Relaxed structures: NiSn2

In NiSn2, a fraction x of the Sn atoms was replaced by In. Every composition used one cell of 12 atoms with 8 of these sites, and the atoms and the lattice relaxed.

NiSn2 (Fm-3m), relaxed in PBEsol (our DFT code):
{"group": "Fm-3m", "cell": {"a": 6.203}, "sites": [["Ni", "4a", 0, 0, 0], ["Sn", "8c", 0.25, 0.25, 0.25]]}

NiSn2 (Fm-3m), relaxed in LDA (VASP):
{"group": "Fm-3m", "cell": {"a": 6.157}, "sites": [["Ni", "4a", 0, 0, 0], ["Sn", "8c", 0.25, 0.25, 0.25]]}

NiSn2 (Fm-3m), relaxed in TM (VASP):
{"group": "Fm-3m", "cell": {"a": 6.176}, "sites": [["Ni", "4a", 0, 0, 0], ["Sn", "8c", 0.25, 0.25, 0.25]]}

NiSn2 (Fm-3m), relaxed in HSE06 (our DFT code):
{"group": "Fm-3m", "cell": {"a": 6.22}, "sites": [["Ni", "4a", 0, 0, 0], ["Sn", "8c", 0.25, 0.25, 0.25]]}

Ni2InSn3 (Pn-3m), relaxed in PBEsol (our DFT code):
{"group": "Pn-3m", "origin": 2, "cell": {"a": 6.166}, "sites": [["In", "2a", 0.25, 0.25, 0.25], ["Ni", "4b", 0, 0, 0], ["Sn", "6d", 0.25, 0.25, 0.75]]}

Ni2InSn3 (Pn-3m), relaxed in HSE06 (our DFT code):
{"group": "Pn-3m", "origin": 2, "cell": {"a": 6.183}, "sites": [["In", "2a", 0.25, 0.25, 0.25], ["Ni", "4b", 0, 0, 0], ["Sn", "6d", 0.25, 0.25, 0.75]]}

Ni2InSn3 (Pn-3m), relaxed in LDA (SIESTA):
{"group": "Pn-3m", "origin": 2, "cell": {"a": 6.11}, "sites": [["In", "2a", 0.25, 0.25, 0.25], ["Ni", "4b", 0, 0, 0], ["Sn", "6d", 0.25, 0.25, 0.75]]}

NiInSn (F-43m), relaxed in r2SCAN (our DFT code):
{"group": "F-43m", "cell": {"a": 6.164}, "sites": [["In", "4c", 0.25, 0.25, 0.25], ["Ni", "4a", 0, 0, 0], ["Sn", "4d", 0.25, 0.25, 0.75]]}

NiInSn (F-43m), relaxed in LDA (VASP):
{"group": "F-43m", "cell": {"a": 6.078}, "sites": [["In", "4c", 0.25, 0.25, 0.25], ["Ni", "4a", 0, 0, 0], ["Sn", "4d", 0.25, 0.25, 0.75]]}

NiInSn (F-43m), relaxed in TM (VASP):
{"group": "F-43m", "cell": {"a": 6.119}, "sites": [["In", "4c", 0.25, 0.25, 0.25], ["Ni", "4a", 0, 0, 0], ["Sn", "4d", 0.25, 0.25, 0.75]]}

NiInSn (F-43m), relaxed in HSE06 (our DFT code):
{"group": "F-43m", "cell": {"a": 6.152}, "sites": [["In", "4c", 0.25, 0.25, 0.25], ["Ni", "4a", 0, 0, 0], ["Sn", "4d", 0.25, 0.25, 0.75]]}

Ni2In3Sn (Pn-3m), relaxed in PBEsol (our DFT code):
{"group": "Pn-3m", "origin": 2, "cell": {"a": 6.134}, "sites": [["In", "6d", 0.25, 0.25, 0.75], ["Ni", "4c", 0, 0, 0.5], ["Sn", "2a", 0.25, 0.25, 0.25]]}

Ni2In3Sn (Pn-3m), relaxed in HSE06 (our DFT code):
{"group": "Pn-3m", "origin": 2, "cell": {"a": 6.165}, "sites": [["In", "6d", 0.25, 0.25, 0.75], ["Ni", "4c", 0, 0, 0.5], ["Sn", "2a", 0.25, 0.25, 0.25]]}

Ni2In3Sn (Pn-3m), relaxed in LDA (SIESTA):
{"group": "Pn-3m", "origin": 2, "cell": {"a": 6.063}, "sites": [["In", "6d", 0.25, 0.25, 0.75], ["Ni", "4c", 0, 0, 0.5], ["Sn", "2a", 0.25, 0.25, 0.25]]}

NiIn2 (Fm-3m), relaxed in PBEsol (our DFT code):
{"group": "Fm-3m", "cell": {"a": 6.129}, "sites": [["In", "8c", 0.25, 0.25, 0.25], ["Ni", "4a", 0, 0, 0]]}

NiIn2 (Fm-3m), relaxed in HSE06 (our DFT code):
{"group": "Fm-3m", "cell": {"a": 6.169}, "sites": [["In", "8c", 0.25, 0.25, 0.25], ["Ni", "4a", 0, 0, 0]]}
